Crystal record: Ni5BiIn9 (P31m)

This crystal was modelled from Ni5AgIn9 (P31m; itself made from Ni2In3 by substitution) by replacing Ag by Bi.

We optimised the atoms and lattice with plane-wave r2SCAN in our DFT code, keeping the symmetry. For comparison we relaxed it with the hybrid HSE06 (our DFT code), PBEsol (our DFT code) and the machine-learned potential PET-OMat-S.

Computing times, on virtual CPUs of a shared AMD EPYC server
Method | k-points | One run
r2SCAN (our DFT code) | 5×5×6 | 2.8 min on 1 CPU
r2SCAN (GPAW) | 5×5×6 | not given
PBEsol (our DFT code) | 5×5×6 | 1.8 min on 1 CPU
r2SCAN+rVV10 (our DFT code) | 5×5×6 | 76 s on 2 CPUs
HSE06 (our DFT code) | 5×5×6 | 3.5 min on 12 CPUs
HSE12s (our DFT code) | 5×5×6 | 3.7 min on 16 CPUs
PET-OMat-S | n/a | 1.6 s on 1 CPU
One run is the wall time to compute the 15-atom cell from scratch, at fixed geometry with those k-points, plus any analysis of its bands, orbitals and charges, which differs between methods.

The properties listed below are for a state with no moment on Ni. HSE06 tends to make a metal's bands too wide and its moments too large, so a GGA is often nearer to measurement. The density of states is a broadened average over interpolated bands, and can be 20% or more from the value at the Fermi level itself.

data_Ni5BiIn9
_symmetry_space_group_name_H-M 'P31m'
_symmetry_Int_Tables_number 157
_cell_length_a 7.705
_cell_length_b 7.705
_cell_length_c 5.808
_cell_angle_alpha 90
_cell_angle_beta 90
_cell_angle_gamma 120
loop_
_atom_site_label
_atom_site_fract_x
_atom_site_fract_y
_atom_site_fract_z
Ni1 0 0.6523 0.1685
Ni2 0.3333 0.6667 0.8869
Bi1 0 0 0.7027
In1 0 0.6111 0.6612
In2 0.3333 0.6667 0.3521
In3 0 0.3364 0.0332
In4 0 0 0.2307

Formation energy (eV/atom): r2SCAN gives −0.010, HSE06 gives −0.049, PBEsol gives 0.001, PET-OMat-S gives 0.021
Volume per atom (Å³): r2SCAN gives 19.91, HSE06 gives 19.90, PBEsol gives 19.52, PET-OMat-S gives 20.55
Bulk modulus (GPa): PBEsol gives 84, PET-OMat-S gives 68
Density of states within 0.4 eV of E_F (states/eV per atom): r2SCAN gives 0.42, HSE06 gives 0.32, PBEsol gives 0.44
Highest phonon at Γ (cm⁻¹): PBEsol gives 219, PET-OMat-S gives 206

It has no band gap in r2SCAN. It has none in HSE06 or HSE12s either.

At 0 K, PBEsol finds no imaginary vibration at the zone centre, though PET-OMat-S finds a vibration that is very soft or unstable.